Relaxed structures: WIr2Co

One point defect at a time was put into WIr2Co: W vacancy (site 2 of 2); Co-on-Ir antisite (site 2 of 3); W-on-Ir antisite (site 3 of 3). The perfect cell has 32 atoms. Its lattice was held, and the atoms relaxed.

WIr2Co (Amm2), spin-polarized, relaxed in PBEsol:
{"group": "Amm2", "cell": {"a": 4.265, "b": 5.416, "c": 9.293}, "sites": [["Co", "4d", 0, 0.2482, 0.7486], ["Ir", "2a", 0, 0, 0.4993], ["Ir", "2b", 0.5, 0, 0.1683], ["Ir", "4e", 0.5, 0.2492, 0.4106], ["W", "2a", 0, 0, 0], ["W", "2b", 0.5, 0, 0.6701]]}

A neutral W vacancy (site 2 of 2) in WIr2Co (Amm2), 32-atom cell, spin-polarized, relaxed in PBEsol:
{"group": "Cmm2", "cell": {"a": 8.53, "b": 10.832, "c": 9.293}, "sites": [["Co", "8f", 0.2478, 0.1255, 0.2511], ["Co", "8f", 0.2485, 0.1256, 0.7525], ["Ir", "2a", 0, 0, 0.8323], ["Ir", "2b", 0, 0.5, 0.8304], ["Ir", "4c", 0.25, 0.25, 0.0014], ["Ir", "4d", 0.2498, 0, 0.4976], ["Ir", "4e", 0, 0.1234, 0.5899], ["Ir", "4e", 0, 0.1253, 0.0891], ["Ir", "4e", 0, 0.2518, 0.3303], ["Ir", "4e", 0, 0.3753, 0.0917], ["Ir", "4e", 0, 0.3767, 0.5873], ["W", "2a", 0, 0, 0.3302], ["W", "4c", 0.25, 0.25, 0.498], ["W", "4d", 0.2477, 0.5, 0.003], ["W", "4e", 0, 0.2537, 0.8308]]}

A neutral W vacancy (site 2 of 2) in WIr2Co (Amm2), 32-atom cell, spin-polarized, relaxed in r2SCAN (doubtful):
{"group": "Cmm2", "cell": {"a": 8.627, "b": 10.864, "c": 9.359}, "sites": [["Co", "8f", 0.2488, 0.1261, 0.7509], ["Co", "8f", 0.2497, 0.3778, 0.2507], ["Ir", "2a", 0, 0, 0.8347], ["Ir", "2b", 0, 0.5, 0.8331], ["Ir", "4c", 0.25, 0.25, 0.0005], ["Ir", "4d", 0.2499, 0, 0.4972], ["Ir", "4e", 0, 0.1241, 0.5902], ["Ir", "4e", 0, 0.1249, 0.0888], ["Ir", "4e", 0, 0.2508, 0.3323], ["Ir", "4e", 0, 0.3744, 0.09], ["Ir", "4e", 0, 0.3762, 0.5882], ["W", "2a", 0, 0, 0.3313], ["W", "4c", 0.25, 0.25, 0.4993], ["W", "4d", 0.2477, 0.5, 0.0023], ["W", "4e", 0, 0.2537, 0.8316]]}

A neutral Co-on-Ir antisite (site 2 of 3) in WIr2Co (Amm2), 32-atom cell, spin-polarized, relaxed in PBEsol:
{"group": "Cmm2", "cell": {"a": 8.53, "b": 10.832, "c": 9.293}, "sites": [["Co", "2b", 0, 0.5, 0.8328], ["Co", "8f", 0.2491, 0.3762, 0.753], ["Co", "8f", 0.2499, 0.3759, 0.2512], ["Ir", "2a", 0, 0, 0.8313], ["Ir", "4c", 0.25, 0.25, 0.0003], ["Ir", "4d", 0.2489, 0.5, 0.5015], ["Ir", "4e", 0, 0.1248, 0.5894], ["Ir", "4e", 0, 0.1251, 0.0887], ["Ir", "4e", 0, 0.2506, 0.3317], ["Ir", "4e", 0, 0.3752, 0.0869], ["Ir", "4e", 0, 0.377, 0.5932], ["W", "2a", 0, 0, 0.33], ["W", "2b", 0, 0.5, 0.3294], ["W", "4c", 0.25, 0.25, 0.5004], ["W", "4d", 0.2478, 0.5, 0.996], ["W", "4e", 0, 0.2529, 0.8296]]}

A neutral Co-on-Ir antisite (site 2 of 3) in WIr2Co (Amm2), 32-atom cell, spin-polarized, relaxed in r2SCAN (doubtful):
{"group": "Cmm2", "cell": {"a": 8.627, "b": 10.864, "c": 9.359}, "sites": [["Co", "2b", 0, 0.5, 0.8351], ["Co", "8f", 0.2489, 0.3766, 0.751], ["Co", "8f", 0.25, 0.3753, 0.2489], ["Ir", "2a", 0, 0, 0.8342], ["Ir", "4c", 0.25, 0.25, 0.9972], ["Ir", "4d", 0.2488, 0.5, 0.4987], ["Ir", "4e", 0, 0.1248, 0.0896], ["Ir", "4e", 0, 0.1251, 0.5905], ["Ir", "4e", 0, 0.2505, 0.3348], ["Ir", "4e", 0, 0.3753, 0.0876], ["Ir", "4e", 0, 0.3762, 0.5935], ["W", "2a", 0, 0, 0.3311], ["W", "2b", 0, 0.5, 0.3301], ["W", "4c", 0.25, 0.25, 0.5018], ["W", "4d", 0.2485, 0.5, 0.9984], ["W", "4e", 0, 0.2524, 0.8307]]}

A neutral W-on-Ir antisite (site 3 of 3) in WIr2Co (Amm2), 32-atom cell, spin-polarized, relaxed in PBEsol:
32
Lattice="-4.2652 5.4162 0 4.2652 5.4162 0 0 0 -9.2932" pbc="T T T"
W -2.133 2.713 -7.706
W 2.133 2.708 -7.719
Ir -2.133 5.423 -7.729
Ir 2.133 5.425 -7.722
Co 0.012 1.356 -6.989
Co 0.019 4.058 -6.997
Co -0.012 6.773 -6.989
Co -0.019 9.474 -6.997
W -2.133 4.081 -5.471
Ir 2.133 4.074 -5.48
Ir -2.133 6.786 -5.486
Ir 2.133 6.765 -5.487
W -0.006 2.702 -4.64
Ir 0.003 5.411 -4.644
W 0.006 8.118 -4.64
Ir -0.003 10.827 -4.644
Ir 2.133 2.708 -3.077
W -2.133 5.408 -3.078
W 2.133 5.419 -3.061
Ir 2.133 8.117 -3.077
Co -0.005 1.341 -2.329
Co 0.002 4.065 -2.332
Co 0.005 6.757 -2.329
Co -0.002 9.482 -2.332
Ir -2.133 4.057 -0.833
Ir 2.133 4.055 -0.829
Ir -2.133 6.781 -0.838
Ir 2.133 6.772 -0.825
Ir 0 2.709 -0.011
W 0 5.414 0
Ir 0 8.125 -0.011
W 0 10.83 0

A neutral W-on-Ir antisite (site 3 of 3) in WIr2Co (Amm2), 32-atom cell, spin-polarized, relaxed in r2SCAN (doubtful):
32
Lattice="-4.3137 5.432 0 4.3137 5.432 0 0 0 -9.359" pbc="T T T"
Ir 0 2.714 -9.357
Ir 0 8.146 -9.357
W -2.157 2.723 -7.765
Ir -2.157 5.449 -7.814
Ir 2.157 5.44 -7.801
W -2.157 8.147 -7.785
Co 0.008 1.358 -7.021
Co 0.02 4.069 -7.027
Co -0.008 6.79 -7.021
Co -0.02 9.501 -7.027
W -2.157 4.102 -5.517
Ir 2.157 4.082 -5.518
Ir -2.157 6.823 -5.53
Ir 2.157 6.781 -5.529
W -0.005 2.709 -4.677
Ir 0.001 5.424 -4.669
W 0.005 8.141 -4.677
Ir -0.001 10.856 -4.669
Ir 2.157 2.717 -3.126
W -2.157 5.419 -3.109
W 2.157 5.435 -3.09
Ir 2.157 8.135 -3.118
Co -0.004 1.344 -2.331
Co -0.002 4.079 -2.335
Co 0.004 6.776 -2.331
Co 0.002 9.511 -2.335
Ir -2.157 4.074 -0.839
Ir 2.157 4.07 -0.838
Ir -2.157 6.798 -0.847
Ir 2.157 6.787 -0.831
W -0.001 5.428 -0.005
W 0.001 10.86 -0.005
